Crystal record: Ho6Tb2Fe5C12 (C2/m)

The starting structure is that of Ho8Rh5C12 (C2/m), with the Ho on one of its sites replaced by Tb, and Rh replaced by Fe.

Method
VASP relaxed the atoms and the lattice in PBE, with PBE PAW potentials (C, Fe_pv, Tb_3, Ho_3), a 520 eV cutoff, Gaussian smearing of 0.1 eV and 7×4×7 k-points along the computed cell's own vectors. The spins are collinear and spin–orbit coupling is left out, so no moment has an orbital part. An atom's moment is the part within a sphere round it, so the atoms' moments needn't add up to the cell's. In a test, such moments on V to Ni lay typically 0.2 to 0.4 μB from measured ordered moments. In a test, a search of spin orders like the one below ended with antiparallel spins for three in four known antiferromagnets, and with parallel ones for seven in eight ferromagnets.

Computing times, on virtual CPUs of a shared server
Method | k-points | Work | Runs | Total CPU time
PBE (VASP) | 7×4×7 | 1 cell of 25 atoms, relaxed | 6 | 19 h
A total includes any relaxation, mostly from another method's geometry, and further runs for band edges, spin states, other properties or references, whose cells and meshes can differ.

The 4f electrons of Tb are frozen in the core, as in Tb³⁺, so no computed moment includes theirs. By Hund's rules the free ion has 9 μB, from spin and orbit together, and a crystal's field can lower that. The 4f electrons of Ho are frozen in the core, as in Ho³⁺, so no computed moment includes theirs. By Hund's rules the free ion has 10 μB, from spin and orbit together, and a crystal's field can lower that. The PBE formation energy is against the pure elements, each relaxed by the same method, and has no fitted corrections. In a test on known compounds, such values lay typically 0.05 eV per atom from measured enthalpies, and over 0.18 in one case of ten. It doesn't show whether the crystal is stable against other compounds.

Results
Property | Method and value
Net spin moment of the 25-atom cell, without the 4f electrons of Tb and Ho | PBE gives 5.81 μB
Formation energy | PBE gives −0.213 eV/atom
Volume | PBE gives 14.12 Å³ per atom

In PBE the state given has parallel spins, and no gap or one of under 0.1 eV. Its spins started with sizes of 3 μB on Fe. The crystal was first relaxed from a start with parallel spins, and two other patterns of signs were then tried at that geometry. The first state is the one given. The nearest other had antiparallel spins that don't cancel, with a net moment of 0.81 μB for this cell, and lay 19 meV per atom of Fe above it. An order that wasn't tried may lie lower. The relaxation kept the symmetry of the atoms and their starting spins. Any distortions of under 0.02 Å were then averaged out.

Structure
The crystal is monoclinic (C2/m). Its 25-atom cell in extended XYZ format, in Å:
25
Lattice="0 3.5474 0 -0.341 0 7.1757 13.8477 -1.7737 0.3435" pbc="T T T"
C 13.133 1.774 2.039
C 0.374 0 5.48
C 12.317 1.774 3.109
C 1.19 0 4.41
C 9 1.774 4.746
C 4.507 0 2.774
C 7.645 1.774 4.708
C 5.862 0 2.811
C 9.446 1.774 0.61
C 4.06 0 6.909
C 8.177 1.774 1.099
C 5.329 0 6.42
Fe 0 0 0
Fe 10.685 1.774 4.007
Fe 2.822 0 3.512
Fe 10.278 1.774 6.334
Fe 3.229 0 1.185
Tb 2.068 1.774 6.11
Tb 11.439 0 1.409
Ho 5.711 1.774 1.078
Ho 7.795 0 6.442
Ho 5.334 1.774 4.544
Ho 8.173 0 2.975
Ho 1.073 1.774 2.253
Ho 12.434 0 5.266

Spin moments in μB, without the 4f electrons of Tb and Ho, in the same order of atoms:
PBE: −0.02 −0.02 −0.04 −0.04 −0.03 −0.03 −0.02 −0.02 −0.04 −0.04 −0.03 −0.03 1.43 1.30 1.30 1.58 1.58 −0.12 −0.12 −0.03 −0.03 −0.04 −0.04 −0.19 −0.19